Relaxed structures: La2CuO4

Shear strain was applied to La2CuO4 between [001] and [100]. The strain is the decrease of the right angle between them, in hundredths of a radian. Only the atoms relaxed in the strained cells.

La2CuO4 (Cmce), relaxed in r2SCAN (VASP):
{"group": "Cmce", "cell": {"a": 5.312, "b": 13.123, "c": 5.472}, "sites": [["Cu", "4a", 0, 0, 0], ["La", "8f", 0, 0.1389, 0.512], ["O", "8e", 0.25, 0.0099, 0.25], ["O", "8f", 0, 0.1859, 0.9462]]}

La2CuO4 (Cmce), +0.75% shear strain between [001] and [100], relaxed in r2SCAN (VASP):
{"group": "C2/c", "cell": {"a": 5.312, "b": 13.122, "c": 5.472, "beta": 90.43}, "sites": [["Cu", "4d", 0.25, 0.25, 0.5], ["La", "8f", 0.2499, 0.1111, 0.012], ["O", "4e", 0, 0.2405, 0.75], ["O", "4e", 0, 0.2603, 0.25], ["O", "8f", 0.25, 0.4359, 0.554]]}

La2CuO4 (Cmce), +0.75% shear strain between [001] and [100], relaxed in PBEsol (VASP):
{"group": "C2/c", "cell": {"a": 5.261, "b": 12.996, "c": 5.466, "beta": 90.43}, "sites": [["Cu", "4d", 0.25, 0.25, 0.5], ["La", "8f", 0.2498, 0.1113, 0.0135], ["O", "4e", 0, 0.24, 0.75], ["O", "4e", 0, 0.2609, 0.25], ["O", "8f", 0.25, 0.0642, 0.4426]]}

La2CuO4 (Cmce), +1.5% shear strain between [001] and [100], relaxed in r2SCAN (VASP):
{"group": "C2/c", "cell": {"a": 5.312, "b": 13.122, "c": 5.472, "beta": 90.86}, "sites": [["Cu", "4d", 0.25, 0.25, 0.5], ["La", "8f", 0.2498, 0.1111, 0.012], ["O", "4e", 0, 0.2409, 0.75], ["O", "4e", 0, 0.2608, 0.25], ["O", "8f", 0.25, 0.4359, 0.554]]}

La2CuO4 (Cmce), +1.5% shear strain between [001] and [100], relaxed in PBEsol (VASP):
{"group": "C2/c", "cell": {"a": 5.261, "b": 12.996, "c": 5.466, "beta": 90.86}, "sites": [["Cu", "4d", 0.25, 0.25, 0.5], ["La", "8f", 0.2497, 0.1113, 0.0135], ["O", "4e", 0, 0.2405, 0.75], ["O", "4e", 0, 0.2616, 0.25], ["O", "8f", 0.2499, 0.0642, 0.4425]]}

La2CuO4 (Cmce), +2.25% shear strain between [001] and [100], relaxed in r2SCAN (VASP):
{"group": "C2/c", "cell": {"a": 5.312, "b": 13.122, "c": 5.472, "beta": 91.29}, "sites": [["Cu", "4d", 0.25, 0.25, 0.5], ["La", "8f", 0.2497, 0.111, 0.012], ["O", "4e", 0, 0.2412, 0.75], ["O", "4e", 0, 0.2613, 0.25], ["O", "8f", 0.25, 0.0641, 0.4459]]}

La2CuO4 (Cmce), +2.25% shear strain between [001] and [100], relaxed in PBEsol (VASP):
{"group": "C2/c", "cell": {"a": 5.262, "b": 12.996, "c": 5.466, "beta": 91.29}, "sites": [["Cu", "4d", 0.25, 0.25, 0.5], ["La", "8f", 0.2495, 0.1113, 0.0134], ["O", "4e", 0, 0.2408, 0.75], ["O", "4e", 0, 0.2621, 0.25], ["O", "8f", 0.2498, 0.0642, 0.4425]]}
